In6NBr3 (Fm-3m)

In6NBr3 was built from Li6NBr3 (Fm-3m) by replacing Li by In.

Method
Structure relaxed by PBEsol in the program Quantum ESPRESSO. Relaxed separately: the machine-learned potential PET-OMat-S and PBE+D4 (VASP).

Computing times, on virtual CPUs of a shared server
Method | k-points | One run
PBEsol (Quantum ESPRESSO) | 6×6×6 | 2.7 min on 8 CPUs
PBE+D4 (VASP) | 6×6×6 | not given
revTPSS (VASP) | 6×6×6 | not given
PET-OMat-S | n/a | under 1 s on 1 CPU
One run is the wall time to compute the 10-atom cell from scratch, at fixed geometry with those k-points, plus any analysis of its bands, orbitals and charges, which differs between methods.

A machine-learned potential finds that this structure, once disturbed, distorts and gains at least 310 meV per atom. The formation energy's elemental references include the Br2 molecule.

Properties
Method | Formation energy (eV/atom) | Volume per atom (Å³)
PBEsol | 0.102 | 31.34
PET-OMat-S | −0.001 | 36.05
PBE+D4 | 0.047 | 33.42

It has no band gap in PBEsol.

Stability
At 0 K, PET-OMat-S finds it unstable, with imaginary vibration at the zone centre (down to 235i cm⁻¹). In PBEsol it is unstable against its elements.

Structure
The crystal is cubic (Fm-3m). Its primitive cell in POSCAR format:
In6NBr3
1.0
0 5.3912 5.3912
5.3912 0 5.3912
5.3912 5.3912 0
In N Br
6 1 3
Direct
0.7223 0.7223 0.2777
0.7223 0.2777 0.7223
0.2777 0.7223 0.2777
0.7223 0.2777 0.2777
0.2777 0.2777 0.7223
0.2777 0.7223 0.7223
0.5 0.5 0.5
0.25 0.25 0.25
0.75 0.75 0.75
0 0 0

In has 5 Br at 2.99 to 3.82 and 1 N at 2.40 Å.